Relaxed structures: In3Ga2P2As3

Biaxial strain was applied to In3Ga2P2As3 in the (0001) plane. Positive strain is tensile. Indices refer to the conventional cell of the ordered crystal (R3m). The atoms and the rest of the lattice relaxed, so that the only stress is the imposed one.

In3Ga2P2As3 (R3m), relaxed in r2SCAN+rVV10 (our DFT code):
{"group": "R3m", "cell": {"a": 4.118, "c": 50.72}, "sites": [["As", "3a", 0, 0, 0.0022], ["As", "3a", 0, 0, 0.1968], ["As", "3a", 0, 0, 0.3987], ["Ga", "3a", 0, 0, 0.1487], ["Ga", "3a", 0, 0, 0.3507], ["In", "3a", 0, 0, 0.5496], ["In", "3a", 0, 0, 0.7516], ["In", "3a", 0, 0, 0.9503], ["P", "3a", 0, 0, 0.5996], ["P", "3a", 0, 0, 0.8019]]}

In3Ga2P2As3 (R3m), relaxed in WC (SIESTA):
{"group": "R3m", "cell": {"a": 4.154, "c": 51.091}, "sites": [["As", "3a", 0, 0, 0.0021], ["As", "3a", 0, 0, 0.1969], ["As", "3a", 0, 0, 0.3988], ["Ga", "3a", 0, 0, 0.1486], ["Ga", "3a", 0, 0, 0.3506], ["In", "3a", 0, 0, 0.5496], ["In", "3a", 0, 0, 0.7516], ["In", "3a", 0, 0, 0.9501], ["P", "3a", 0, 0, 0.5996], ["P", "3a", 0, 0, 0.8019]]}

In3Ga2P2As3 (R3m), -0.5% biaxial strain in the (0001) plane, relaxed in r2SCAN (our DFT code):
{"group": "R3m", "cell": {"a": 4.113, "c": 51.032}, "sites": [["As", "3a", 0, 0, 0.0022], ["As", "3a", 0, 0, 0.1967], ["As", "3a", 0, 0, 0.3986], ["Ga", "3a", 0, 0, 0.1488], ["Ga", "3a", 0, 0, 0.3508], ["In", "3a", 0, 0, 0.5496], ["In", "3a", 0, 0, 0.7516], ["In", "3a", 0, 0, 0.9504], ["P", "3a", 0, 0, 0.5995], ["P", "3a", 0, 0, 0.8018]]}

In3Ga2P2As3 (R3m), -0.5% biaxial strain in the (0001) plane, relaxed in PBEsol (our DFT code):
{"group": "R3m", "cell": {"a": 4.101, "c": 50.855}, "sites": [["As", "3a", 0, 0, 0.0021], ["As", "3a", 0, 0, 0.1967], ["As", "3a", 0, 0, 0.3987], ["Ga", "3a", 0, 0, 0.1487], ["Ga", "3a", 0, 0, 0.3507], ["In", "3a", 0, 0, 0.5497], ["In", "3a", 0, 0, 0.7518], ["In", "3a", 0, 0, 0.9503], ["P", "3a", 0, 0, 0.5995], ["P", "3a", 0, 0, 0.8018]]}

In3Ga2P2As3 (R3m), -0.5% biaxial strain in the (0001) plane, relaxed in r2SCAN+rVV10 (our DFT code):
{"group": "R3m", "cell": {"a": 4.097, "c": 50.86}, "sites": [["As", "3a", 0, 0, 0.0022], ["As", "3a", 0, 0, 0.1967], ["As", "3a", 0, 0, 0.3986], ["Ga", "3a", 0, 0, 0.1488], ["Ga", "3a", 0, 0, 0.3507], ["In", "3a", 0, 0, 0.5497], ["In", "3a", 0, 0, 0.7517], ["In", "3a", 0, 0, 0.9504], ["P", "3a", 0, 0, 0.5995], ["P", "3a", 0, 0, 0.8018]]}

In3Ga2P2As3 (R3m), -0.5% biaxial strain in the (0001) plane, relaxed in WC (SIESTA):
{"group": "R3m", "cell": {"a": 4.132, "c": 51.24}, "sites": [["As", "3a", 0, 0, 0.6013], ["As", "3a", 0, 0, 0.8032], ["As", "3a", 0, 0, 0.998], ["Ga", "3a", 0, 0, 0.6493], ["Ga", "3a", 0, 0, 0.8513], ["In", "3a", 0, 0, 0.0497], ["In", "3a", 0, 0, 0.2482], ["In", "3a", 0, 0, 0.4503], ["P", "3a", 0, 0, 0.1982], ["P", "3a", 0, 0, 0.4004]]}

In3Ga2P2As3 (R3m), +0.5% biaxial strain in the (0001) plane, relaxed in r2SCAN (our DFT code):
{"group": "R3m", "cell": {"a": 4.155, "c": 50.766}, "sites": [["As", "3a", 0, 0, 0.6012], ["As", "3a", 0, 0, 0.8031], ["As", "3a", 0, 0, 0.9977], ["Ga", "3a", 0, 0, 0.6493], ["Ga", "3a", 0, 0, 0.8513], ["In", "3a", 0, 0, 0.0499], ["In", "3a", 0, 0, 0.2486], ["In", "3a", 0, 0, 0.4505], ["P", "3a", 0, 0, 0.1981], ["P", "3a", 0, 0, 0.4003]]}

In3Ga2P2As3 (R3m), +0.5% biaxial strain in the (0001) plane, relaxed in PBEsol (our DFT code):
{"group": "R3m", "cell": {"a": 4.142, "c": 50.573}, "sites": [["As", "3a", 0, 0, 0.6011], ["As", "3a", 0, 0, 0.803], ["As", "3a", 0, 0, 0.9978], ["Ga", "3a", 0, 0, 0.6494], ["Ga", "3a", 0, 0, 0.8514], ["In", "3a", 0, 0, 0.0499], ["In", "3a", 0, 0, 0.2485], ["In", "3a", 0, 0, 0.4505], ["P", "3a", 0, 0, 0.1981], ["P", "3a", 0, 0, 0.4003]]}

In3Ga2P2As3 (R3m), +0.5% biaxial strain in the (0001) plane, relaxed in r2SCAN+rVV10 (our DFT code):
{"group": "R3m", "cell": {"a": 4.138, "c": 50.583}, "sites": [["As", "3a", 0, 0, 0.0023], ["As", "3a", 0, 0, 0.1969], ["As", "3a", 0, 0, 0.3988], ["Ga", "3a", 0, 0, 0.1487], ["Ga", "3a", 0, 0, 0.3506], ["In", "3a", 0, 0, 0.5495], ["In", "3a", 0, 0, 0.7514], ["In", "3a", 0, 0, 0.9502], ["P", "3a", 0, 0, 0.5997], ["P", "3a", 0, 0, 0.8019]]}

In3Ga2P2As3 (R3m), +0.5% biaxial strain in the (0001) plane, relaxed in WC (SIESTA):
{"group": "R3m", "cell": {"a": 4.173, "c": 50.958}, "sites": [["As", "3a", 0, 0, 0.6011], ["As", "3a", 0, 0, 0.803], ["As", "3a", 0, 0, 0.9979], ["Ga", "3a", 0, 0, 0.6495], ["Ga", "3a", 0, 0, 0.8514], ["In", "3a", 0, 0, 0.05], ["In", "3a", 0, 0, 0.2485], ["In", "3a", 0, 0, 0.4504], ["P", "3a", 0, 0, 0.1981], ["P", "3a", 0, 0, 0.4003]]}

In3Ga2P2As3 (R3m), +1% biaxial strain in the (0001) plane, relaxed in r2SCAN (our DFT code):
{"group": "R3m", "cell": {"a": 4.175, "c": 50.635}, "sites": [["As", "3a", 0, 0, 0.0023], ["As", "3a", 0, 0, 0.1971], ["As", "3a", 0, 0, 0.3989], ["Ga", "3a", 0, 0, 0.1487], ["Ga", "3a", 0, 0, 0.3506], ["In", "3a", 0, 0, 0.5494], ["In", "3a", 0, 0, 0.7513], ["In", "3a", 0, 0, 0.95], ["P", "3a", 0, 0, 0.5997], ["P", "3a", 0, 0, 0.8019]]}

In3Ga2P2As3 (R3m), +1% biaxial strain in the (0001) plane, relaxed in PBEsol (our DFT code):
{"group": "R3m", "cell": {"a": 4.163, "c": 50.435}, "sites": [["As", "3a", 0, 0, 0.601], ["As", "3a", 0, 0, 0.8029], ["As", "3a", 0, 0, 0.9977], ["Ga", "3a", 0, 0, 0.6495], ["Ga", "3a", 0, 0, 0.8514], ["In", "3a", 0, 0, 0.05], ["In", "3a", 0, 0, 0.2486], ["In", "3a", 0, 0, 0.4506], ["P", "3a", 0, 0, 0.198], ["P", "3a", 0, 0, 0.4002]]}

In3Ga2P2As3 (R3m), +1% biaxial strain in the (0001) plane, relaxed in r2SCAN+rVV10 (our DFT code):
{"group": "R3m", "cell": {"a": 4.159, "c": 50.447}, "sites": [["As", "3a", 0, 0, 0.6011], ["As", "3a", 0, 0, 0.803], ["As", "3a", 0, 0, 0.9977], ["Ga", "3a", 0, 0, 0.6494], ["Ga", "3a", 0, 0, 0.8513], ["In", "3a", 0, 0, 0.0499], ["In", "3a", 0, 0, 0.2487], ["In", "3a", 0, 0, 0.4506], ["P", "3a", 0, 0, 0.1981], ["P", "3a", 0, 0, 0.4003]]}

In3Ga2P2As3 (R3m), +1% biaxial strain in the (0001) plane, relaxed in WC (SIESTA):
{"group": "R3m", "cell": {"a": 4.194, "c": 50.82}, "sites": [["As", "3a", 0, 0, 0.0022], ["As", "3a", 0, 0, 0.1971], ["As", "3a", 0, 0, 0.399], ["Ga", "3a", 0, 0, 0.1486], ["Ga", "3a", 0, 0, 0.3505], ["In", "3a", 0, 0, 0.5495], ["In", "3a", 0, 0, 0.7514], ["In", "3a", 0, 0, 0.9499], ["P", "3a", 0, 0, 0.5998], ["P", "3a", 0, 0, 0.802]]}

In3Ga2P2As3 (R3m), +1% biaxial strain in the (0001) plane, other dimensions held, relaxed in r2SCAN (our DFT code) (doubtful):
{"group": "R3m", "cell": {"a": 4.175, "c": 50.928}, "sites": [["As", "3a", 0, 0, 0.0023], ["As", "3a", 0, 0, 0.197], ["As", "3a", 0, 0, 0.3989], ["Ga", "3a", 0, 0, 0.1488], ["Ga", "3a", 0, 0, 0.3507], ["In", "3a", 0, 0, 0.5494], ["In", "3a", 0, 0, 0.7514], ["In", "3a", 0, 0, 0.9501], ["P", "3a", 0, 0, 0.5997], ["P", "3a", 0, 0, 0.8018]]}

In3Ga2P2As3 (R3m), +1% biaxial strain in the (0001) plane, other dimensions held, relaxed in PBEsol (our DFT code) (doubtful: a control may not isolate what it is meant to, or may not be quite as described):
{"group": "R3m", "cell": {"a": 4.163, "c": 50.696}, "sites": [["As", "3a", 0, 0, 0.6011], ["As", "3a", 0, 0, 0.803], ["As", "3a", 0, 0, 0.9978], ["Ga", "3a", 0, 0, 0.6494], ["Ga", "3a", 0, 0, 0.8514], ["In", "3a", 0, 0, 0.05], ["In", "3a", 0, 0, 0.2485], ["In", "3a", 0, 0, 0.4505], ["P", "3a", 0, 0, 0.1981], ["P", "3a", 0, 0, 0.4003]]}

In3Ga2P2As3 (R3m), +1% biaxial strain in the (0001) plane, other dimensions held, relaxed in r2SCAN+rVV10 (our DFT code):
{"group": "R3m", "cell": {"a": 4.159, "c": 50.72}, "sites": [["As", "3a", 0, 0, 0.6011], ["As", "3a", 0, 0, 0.803], ["As", "3a", 0, 0, 0.9977], ["Ga", "3a", 0, 0, 0.6494], ["Ga", "3a", 0, 0, 0.8513], ["In", "3a", 0, 0, 0.0499], ["In", "3a", 0, 0, 0.2486], ["In", "3a", 0, 0, 0.4506], ["P", "3a", 0, 0, 0.1981], ["P", "3a", 0, 0, 0.4003]]}

In3Ga2P2As3 (R3m), +1% biaxial strain in the (0001) plane, other dimensions held, relaxed in WC (SIESTA) (doubtful: a control may not isolate what it is meant to, or may not be quite as described):
{"group": "R3m", "cell": {"a": 4.194, "c": 51.105}, "sites": [["As", "3a", 0, 0, 0.0021], ["As", "3a", 0, 0, 0.1971], ["As", "3a", 0, 0, 0.399], ["Ga", "3a", 0, 0, 0.1486], ["Ga", "3a", 0, 0, 0.3505], ["In", "3a", 0, 0, 0.5495], ["In", "3a", 0, 0, 0.7515], ["In", "3a", 0, 0, 0.95], ["P", "3a", 0, 0, 0.5997], ["P", "3a", 0, 0, 0.8019]]}
